Computed properties of La6LuGaO (F-43m)

La6LuGaO was built from Y6In2O (Fm-3m) by replacing In by Ga, then replacing 50% of the Ga by Lu in an ordered pattern, then replacing Y by La.

Structure relaxed by r2SCAN in the program VASP. Also run on that structure: the hybrid HSE06 (VASP). Relaxed separately: PBEsol (VASP).

Computing times, on virtual CPUs of a shared Intel Xeon server
Method | k-points | One run
r2SCAN (VASP) | 6×6×6 | 5.4 min on 4 CPUs
PBEsol (VASP) | 6×6×6 | 2 min on 4 CPUs
LAK (VASP) | 6×6×6 | 11 min on 2 CPUs
rMS-RPBEl (VASP) | 6×6×6 | 3.5 min on 4 CPUs
HSE06 (VASP) | 6×6×6 | 37 min on 16 CPUs
One run is the wall time to compute the 9-atom cell from scratch, at fixed geometry with those k-points, plus any analysis of its bands, orbitals and charges, which differs between methods. HSE06 (VASP) takes its exact exchange from every second k-point along each axis.

HSE06 tends to make a metal's bands too wide and its moments too large, so a GGA is often nearer to measurement. The density of states is a broadened average over interpolated bands, and can be 20% or more from the value at the Fermi level itself.

The crystal is cubic (F-43m). Its primitive cell in JSON:
{"lattice_angstrom": [[0.0, 5.1549, 5.1549], [5.1549, 0.0, 5.1549], [5.1549, 5.1549, 0.0]], "species": ["O", "La", "La", "La", "La", "La", "La", "Lu", "Ga"], "fractional": [[0.0, 0.0, 0.0], [0.755, 0.245, 0.245], [0.245, 0.755, 0.755], [0.245, 0.755, 0.245], [0.755, 0.245, 0.755], [0.245, 0.245, 0.755], [0.755, 0.755, 0.245], [0.25, 0.25, 0.25], [0.75, 0.75, 0.75]]}

At 0 K, the machine-learned potential SevenNet-0 finds it unstable, with imaginary vibration at the zone centre (down to 45i cm⁻¹).

Formation energy (eV/atom): r2SCAN gives −0.729, PBEsol gives −0.666
Volume per atom (Å³): r2SCAN gives 30.44, PBEsol gives 28.33
Density of states at E_F (states/eV per atom): r2SCAN gives 1.09, HSE06 gives 0.68, PBEsol gives 1.32

It has no band gap in r2SCAN, and the states at the Fermi level are mainly La d. It has none in HSE06 either. LDA in the program GPAW has no result, as it didn't converge within the allowed steps.